Relaxed structures: YTaO4

One point defect at a time was put into YTaO4: Y vacancy; Y-on-Ta antisite. The perfect cell has 24 atoms. Its lattice was held, and the atoms relaxed.

A neutral Y vacancy in YTaO4 (P2/c), 24-atom cell, spin-polarized, relaxed in r2SCAN (VASP):
23
Lattice="4.5242 0 5.2778 -5.1211 5.4662 -0.0007 -5.1211 -5.4662 -0.0007" pbc="T T T"
O -6.429 -2.391 0.036
O -3.71 2.313 0.106
O -6.616 3.042 0.078
O -3.984 -0.447 0.519
O -8.783 -0.318 0.611
Ta -2.71 -1.515 1.319
Y -0.09 1.255 1.283
Ta -2.71 3.663 1.319
Y -5.33 1.255 1.354
O -6.879 -0.318 2.026
O -1.436 -0.447 2.119
O -1.71 2.313 2.532
O -3.925 -2.425 2.56
O -4.111 3.075 2.602
O -1.807 -3.046 2.712
O -4.055 0.419 3
O 0.843 0.492 3.212
Ta -2.957 1.605 3.84
Y -0.448 -1.266 3.958
Ta -3.06 -3.861 4.075
O -1.738 0.492 4.704
O 3.159 0.419 4.916
O 0.912 -3.046 5.204

A neutral Y-on-Ta antisite in YTaO4 (P2/c), 24-atom cell, spin-polarized, relaxed in r2SCAN (VASP):
24
Lattice="4.5242 0 5.2778 -5.1211 5.4662 -0.0007 -5.1211 -5.4662 -0.0007" pbc="T T T"
O -3.832 2.56 0.038
O -6.541 3.012 0.01
O -6.453 -2.38 0.163
O -3.86 -0.392 0.383
O -8.914 -0.316 0.66
Ta -2.741 -1.677 1.25
Y -5.27 -4.076 1.319
Y -5.27 1.295 1.319
Ta -2.678 3.789 1.388
O -1.627 -0.316 1.978
O -6.681 -0.392 2.254
O -4.087 -2.38 2.474
O -1.588 -2.906 2.6
O -4 3.012 2.627
O -1.637 2.418 2.739
O 0.829 0.194 2.929
O -4.21 0.416 3.193
Y -0.51 -1.341 3.904
Y -3.008 -3.862 3.958
Y -5.507 -1.341 4.011
Ta -3.008 1.654 3.958
O -1.807 0.416 4.722
O 3.396 0.194 4.988
O 0.741 -3.048 5.177
